Relaxed structures: TaNb

Films of TaNb with (110) faces were cut to different thicknesses. Each has the bulk's composition, and bare surfaces. The in-plane lattice was held at the bulk's, and all atoms relaxed.

The (110) surface of TaNb (Pm-3m), 7.0 Å film, relaxed in PBEsol (GPAW):
6
Lattice="3.2764 0 0 0 4.6335 0 0 0 17.6337" pbc="T T F"
Nb 0 2.317 6.535
Ta 1.638 0 6.613
Nb 0 0 8.817
Ta 1.638 2.317 8.817
Ta 1.638 0 11.021
Nb 0 2.317 11.099

The (110) surface of TaNb (Pm-3m), 9.3 Å film, relaxed in PBEsol (GPAW):
8
Lattice="3.2764 0 0 0 4.6335 0 0 0 19.9506" pbc="T T F"
Ta 1.638 0 6.633
Nb 0 2.317 6.578
Nb 0 0 8.815
Ta 1.638 2.317 8.81
Ta 1.638 0 11.141
Nb 0 2.317 11.136
Ta 1.638 2.317 13.317
Nb 0 0 13.372

The (110) surface of TaNb (Pm-3m), 11.6 Å film, relaxed in PBEsol (GPAW):
10
Lattice="3.2764 0 0 0 4.6335 0 0 0 22.2675" pbc="T T F"
Ta 1.638 0 6.62
Nb 0 2.317 6.575
Nb 0 0 8.824
Ta 1.638 2.317 8.816
Ta 1.638 0 11.134
Nb 0 2.317 11.134
Nb 0 0 13.443
Ta 1.638 2.317 13.452
Ta 1.638 0 15.648
Nb 0 2.317 15.692

The (110) surface of TaNb (Pm-3m), 13.9 Å film, relaxed in PBEsol (GPAW):
12
Lattice="3.2764 0 0 0 4.6335 0 0 0 24.5844" pbc="T T F"
Ta 1.638 0 6.622
Nb 0 2.317 6.578
Nb 0 0 8.82
Ta 1.638 2.317 8.809
Ta 1.638 0 11.13
Nb 0 2.317 11.129
Nb 0 0 13.455
Ta 1.638 2.317 13.455
Ta 1.638 0 15.776
Nb 0 2.317 15.764
Nb 0 0 18.007
Ta 1.638 2.317 17.962
